Relaxed structures: LiCu2Ge

In LiCu2Ge, every Cu atom was replaced by Pd or Ag. Each began in the structure of LiCu2Ge, and the atoms and the lattice relaxed within its symmetry.

LiCu2Ge (Fm-3m), relaxed in PBEsol (VASP):
{"group": "Fm-3m", "cell": {"a": 5.81}, "sites": [["Cu", "8c", 0.25, 0.25, 0.25], ["Ge", "4a", 0, 0, 0], ["Li", "4b", 0, 0, 0.5]]}

LiCu2Ge (Fm-3m), relaxed in LDA (GPAW):
{"group": "Fm-3m", "cell": {"a": 5.746}, "sites": [["Cu", "8c", 0.25, 0.25, 0.25], ["Ge", "4a", 0, 0, 0], ["Li", "4b", 0, 0, 0.5]]}

LiCu2Ge (Fm-3m), relaxed in r2SCAN (GPAW):
{"group": "Fm-3m", "cell": {"a": 5.847}, "sites": [["Cu", "8c", 0.25, 0.25, 0.25], ["Ge", "4a", 0, 0, 0], ["Li", "4b", 0, 0, 0.5]]}

LiPd2Ge (Fm-3m), relaxed in PBEsol (VASP):
{"group": "Fm-3m", "cell": {"a": 5.988}, "sites": [["Ge", "4a", 0, 0, 0], ["Li", "4b", 0, 0, 0.5], ["Pd", "8c", 0.25, 0.25, 0.25]]}

LiAg2Ge (Fm-3m), relaxed in AM05 (SIESTA):
{"group": "Fm-3m", "cell": {"a": 6.318}, "sites": [["Ag", "8c", 0.25, 0.25, 0.25], ["Ge", "4a", 0, 0, 0], ["Li", "4b", 0, 0, 0.5]]}

LiAg2Ge (Fm-3m), held on the lattice of LiCu2Ge, relaxed in PBEsol (VASP):
{"group": "Fm-3m", "cell": {"a": 5.81}, "sites": [["Ag", "8c", 0.25, 0.25, 0.25], ["Ge", "4a", 0, 0, 0], ["Li", "4b", 0, 0, 0.5]]}

LiAg2Ge (Fm-3m), held on the lattice of LiCu2Ge, relaxed in LDA (GPAW):
{"group": "Fm-3m", "cell": {"a": 5.746}, "sites": [["Ag", "8c", 0.25, 0.25, 0.25], ["Ge", "4a", 0, 0, 0], ["Li", "4b", 0, 0, 0.5]]}

LiAg2Ge (Fm-3m), held on the lattice of LiCu2Ge, relaxed in AM05 (SIESTA):
{"group": "Fm-3m", "cell": {"a": 5.805}, "sites": [["Ag", "8c", 0.25, 0.25, 0.25], ["Ge", "4a", 0, 0, 0], ["Li", "4b", 0, 0, 0.5]]}
